Relaxed structures: Al2S3

One point defect at a time was put into Al2S3: S vacancy (site 1 of 3); Al vacancy (site 2 of 2); Cu interstitial. The perfect cell has 30 atoms. Its lattice was held, and the atoms relaxed.

Al2S3 (Cc), relaxed in r2SCAN:
{"group": "Cc", "cell": {"a": 11.29, "b": 6.472, "c": 7.036, "beta": 121.57}, "sites": [["Al", "4a", 0.2971, 0.4329, 0.8844], ["Al", "4a", 0.4551, 0.0966, 0.3708], ["S", "4a", 0.1608, 0.423, 0.501], ["S", "4a", 0.3317, 0.0896, 0.9883], ["S", "4a", 0.4943, 0.4085, 0.5064]]}

A neutral S vacancy (site 1 of 3) in Al2S3 (Cc), 30-atom cell, relaxed in r2SCAN:
29
Lattice="-3.6684 0 6.0036 7.622 0 5.9757 -5.6452 9.7076 0.0139" pbc="T T T"
Al -1.877 3.845 2.229
Al -3.613 6.967 2.287
S -3.352 9.152 2.864
S -0.036 2.672 2.956
S -1.891 5.865 3.042
Al -3.601 9.138 5.132
Al -3.732 2.612 5.196
Al 0.108 2.746 5.261
Al 1.94 5.815 5.26
Al -5.469 6.078 5.359
S 0.163 0.544 5.83
S 3.768 0.663 5.943
S -5.517 3.839 5.941
S -1.859 3.678 5.99
S 1.868 3.792 6.028
S -7.49 6.966 5.994
S 0.102 7.021 5.982
S -3.723 7.165 6.098
Al 0.054 9.299 6.399
Al 0.583 0.625 8.151
Al 0.032 6.945 8.248
Al 3.262 0.52 8.255
Al -1.705 3.564 8.283
S -0.282 9.145 8.673
S 3.896 2.712 8.904
S 0.121 2.636 8.985
S -1.768 5.805 8.968
S 2.004 6.123 9.038
S 3.873 0.462 11.629

A neutral S vacancy (site 1 of 3) in Al2S3 (Cc), 30-atom cell, relaxed in PBE:
29
Lattice="-3.6974 0 6.0211 7.7327 0 6.024 -5.7151 9.8088 -0.0014" pbc="T T T"
Al -1.875 3.906 2.238
Al -3.642 7.042 2.305
S -3.37 9.244 2.877
S -0.024 2.715 2.97
S -1.905 5.935 3.066
Al -3.77 2.657 5.179
Al -3.632 9.232 5.162
Al 0.125 2.771 5.294
Al 1.99 5.866 5.295
Al -5.523 6.156 5.38
S 0.191 0.554 5.872
S 3.797 0.654 6.027
S -1.873 3.677 6.021
S -5.556 3.892 5.952
S -7.569 7.031 6.012
S 0.129 7.077 6.007
S 1.888 3.833 6.075
S -3.775 7.25 6.14
Al 0.029 9.378 6.389
Al 0.633 0.636 8.205
Al -1.691 3.596 8.332
Al 0.088 7.025 8.29
Al 3.329 0.519 8.413
S -0.213 9.251 8.679
S 3.984 2.769 8.928
S -1.731 5.868 9.004
S 0.137 2.653 9.051
S 2.067 6.184 9.091
S 3.824 0.445 11.443

A neutral Al vacancy (site 2 of 2) in Al2S3 (Cc), 30-atom cell, spin-polarized, relaxed in r2SCAN:
29
Lattice="-3.6684 0 6.0036 7.622 0 5.9757 -5.6452 9.7076 0.0139" pbc="T T T"
Al -1.956 3.812 2.185
Al -3.735 6.918 2.321
S -0.071 2.756 3.021
S -1.96 5.827 3.007
S -3.77 9.013 3.034
Al -3.149 8.601 5.044
Al -3.734 2.643 5.183
Al 1.991 5.899 5.192
Al 0.29 9.307 5.247
Al -0.063 3.091 5.295
Al -5.543 6.01 5.298
S 1.925 3.814 5.845
S -5.614 3.772 5.888
S -2.038 4.047 5.912
S 3.877 0.372 6.017
S -7.477 6.993 6.008
S 0.209 7.084 5.967
S -3.649 0.691 6.145
S -3.868 7.018 6.289
S -0.082 1.236 6.705
Al -1.877 3.787 8.17
Al 0.218 7.117 8.255
Al 3.92 0.275 8.36
S -0.164 2.251 8.436
S 3.902 2.571 8.876
S -1.656 5.927 8.909
S 1.962 5.83 8.984
S 0.182 9.132 9.067
S -3.638 9.192 9.078

A neutral Al vacancy (site 2 of 2) in Al2S3 (Cc), 30-atom cell, spin-polarized, relaxed in PBE:
29
Lattice="-3.6974 0 6.0211 7.7327 0 6.024 -5.7151 9.8088 -0.0014" pbc="T T T"
Al -1.957 3.855 2.197
Al -3.782 6.982 2.325
S -0.06 2.807 3.036
S -1.992 5.889 3.016
S -3.776 9.097 3.029
Al -3.181 8.673 5.061
Al -3.755 2.675 5.207
Al 2.037 5.95 5.222
Al -0.062 3.121 5.337
Al -5.597 6.069 5.32
Al 0.304 9.4 5.266
S -5.659 3.811 5.901
S 1.938 3.864 5.899
S -2.062 4.104 5.928
S 3.945 0.35 6.05
S -7.555 7.055 6.012
S 0.247 7.164 5.993
S -3.701 0.695 6.171
S -3.924 7.097 6.333
S -0.128 1.247 6.696
Al -1.863 3.819 8.201
Al 0.25 7.181 8.297
Al 4.003 0.278 8.408
S -0.124 2.318 8.437
S 4.001 2.588 8.931
S -1.643 5.99 8.94
S 2.011 5.895 9.037
S 0.212 9.225 9.109
S -3.648 9.3 9.098

A neutral Cu interstitial in Al2S3 (Cc), 30-atom cell, relaxed in r2SCAN:
31
Lattice="-3.6684 0 6.0036 7.622 0 5.9757 -5.6452 9.7076 0.0139" pbc="T T T"
Al -1.864 3.877 2.203
Al -3.726 7.018 2.241
S -1.87 5.984 2.904
S -3.686 9.204 2.928
S -0.006 2.798 2.983
Al -3.723 2.643 5.212
Al 1.947 5.897 5.205
Cu -1.932 6.025 5.17
Al -3.677 9.173 5.212
Al 0.135 2.835 5.274
Al -5.534 6.048 5.266
Al 0.104 9.35 5.264
S 0.107 0.618 5.914
S -5.535 3.852 5.926
S 0.061 7.089 5.897
S -3.724 0.614 6.014
S 3.8 0.581 5.973
S -1.856 3.813 5.985
S 1.899 3.878 6.017
S -7.488 7.04 5.967
S -3.734 7.11 6.039
Al 0.118 0.7 8.203
Al 0.119 7.165 8.225
Al 3.939 0.516 8.268
Al -1.711 3.753 8.314
S 3.919 2.738 8.908
S -1.719 5.969 8.92
S 0.081 2.725 9.006
S 1.981 6.029 8.953
S 0.094 9.203 8.983
S -3.678 9.28 8.977

A neutral Cu interstitial in Al2S3 (Cc), 30-atom cell, relaxed in PBE:
31
Lattice="-3.6974 0 6.0211 7.7327 0 6.024 -5.7151 9.8088 -0.0014" pbc="T T T"
Al -1.873 3.915 2.202
Al -3.762 7.079 2.247
S -1.887 6.039 2.903
S -3.703 9.288 2.924
S 0.003 2.833 2.992
Al -3.751 2.668 5.223
Al 1.975 5.965 5.248
Cu -1.949 6.08 5.183
Al -3.691 9.26 5.226
Al 0.149 2.875 5.302
Al -5.575 6.139 5.3
Al 0.11 9.45 5.295
S 0.142 0.627 5.927
S -5.572 3.904 5.925
S 0.053 7.162 5.915
S -3.775 0.624 6.034
S 3.86 0.596 6.006
S -1.868 3.849 6.005
S -7.571 7.108 5.977
S 1.92 3.925 6.056
S -3.743 7.186 6.07
Al 0.149 0.707 8.231
Al 4.008 0.51 8.321
Al 0.138 7.237 8.261
Al -1.706 3.787 8.355
S 4.005 2.756 8.948
S -1.705 6.021 8.96
S 2.028 6.112 9.007
S 0.103 9.291 9.024
S -3.702 9.384 9.005
S 0.094 2.742 9.051
